Orthorhombic Pb5MgS4Se2 from first principles

This crystal was derived from Pb5CdS4Se2 (Amm2; itself made from PbS by substitution) by replacing Cd by Mg.

Method
Structure relaxed by rev-vdW-DF2 in the program VASP.

Computing times, on virtual CPUs of a shared server
Method | k-points | One run
rev-vdW-DF2 (VASP) | 7×7×7 | 3.1 min on 16 CPUs
One run is the wall time to compute the 12-atom cell from scratch, at fixed geometry with those k-points, plus any analysis of its bands, orbitals and charges, which differs between methods.

A machine-learned potential finds that this structure, once disturbed, distorts and gains at least 80 meV per atom. Spin-orbit coupling is left out of the properties listed below, though the crystal holds Pb. The formation energy's elemental references include the S8 molecule.

Structure
The crystal is orthorhombic (Amm2). Its primitive cell in POSCAR format:
Pb5MgS4Se2
1.0
0 -4.119 0
4.3096 0 0
0 2.0595 17.6023
S Se Mg Pb
4 2 1 5
Direct
0.456 0 0.912
0.1193 0 0.2385
0.8831 0.5 0.7662
0.7877 0 0.5755
0.5423 0.5 0.0845
0.2128 0.5 0.4257
0.9514 0.5 0.9028
0.6239 0.5 0.2477
0.3787 0 0.7573
0.2936 0.5 0.5872
0.0413 0 0.0826
0.71 0 0.42

Mg has 5 S at 2.40 to 2.99 Å.

Properties
Property | rev-vdW-DF2
Band gap (eV) | 0.69
Formation energy (eV/atom) | −0.648
Volume per atom (Å³) | 26.04
Harmonic-mean hole mass (m_e) | 0.34

In rev-vdW-DF2 the gap is indirect; the valence edge is mainly Se p and Pb s.